Relaxed structures: GdRu2Ge2

Biaxial strain was applied to GdRu2Ge2 in the (001) plane. Positive strain is tensile. Indices refer to the conventional cell of the ordered crystal (I4/mmm). The atoms and the rest of the lattice relaxed, so that the only stress is the imposed one.

GdRu2Ge2 (I4/mmm), -1% biaxial strain in the (001) plane, spin-polarized, relaxed in PBEsol (VASP):
{"group": "I4/mmm", "cell": {"a": 4.17, "c": 9.957}, "sites": [["Gd", "2a", 0, 0, 0], ["Ge", "4e", 0, 0, 0.3718], ["Ru", "4d", 0, 0.5, 0.25]]}

GdRu2Ge2 (I4/mmm), -0.5% biaxial strain in the (001) plane, spin-polarized, relaxed in PBEsol (VASP):
{"group": "I4/mmm", "cell": {"a": 4.191, "c": 9.903}, "sites": [["Gd", "2a", 0, 0, 0], ["Ge", "4e", 0, 0, 0.371], ["Ru", "4d", 0, 0.5, 0.25]]}

GdRu2Ge2 (I4/mmm), +0.5% biaxial strain in the (001) plane, spin-polarized, relaxed in PBEsol (VASP):
{"group": "I4/mmm", "cell": {"a": 4.233, "c": 9.802}, "sites": [["Gd", "2a", 0, 0, 0], ["Ge", "4e", 0, 0, 0.3694], ["Ru", "4d", 0, 0.5, 0.25]]}

GdRu2Ge2 (I4/mmm), +1% biaxial strain in the (001) plane, spin-polarized, relaxed in PBEsol (VASP):
{"group": "I4/mmm", "cell": {"a": 4.254, "c": 9.754}, "sites": [["Gd", "2a", 0, 0, 0], ["Ge", "4e", 0, 0, 0.3687], ["Ru", "4d", 0, 0.5, 0.25]]}

GdRu2Ge2 (I4/mmm), +1% biaxial strain in the (001) plane, other dimensions held, spin-polarized, relaxed in PBEsol (VASP):
{"group": "I4/mmm", "cell": {"a": 4.254, "c": 9.85}, "sites": [["Gd", "2a", 0, 0, 0], ["Ge", "4e", 0, 0, 0.3686], ["Ru", "4d", 0, 0.5, 0.25]]}
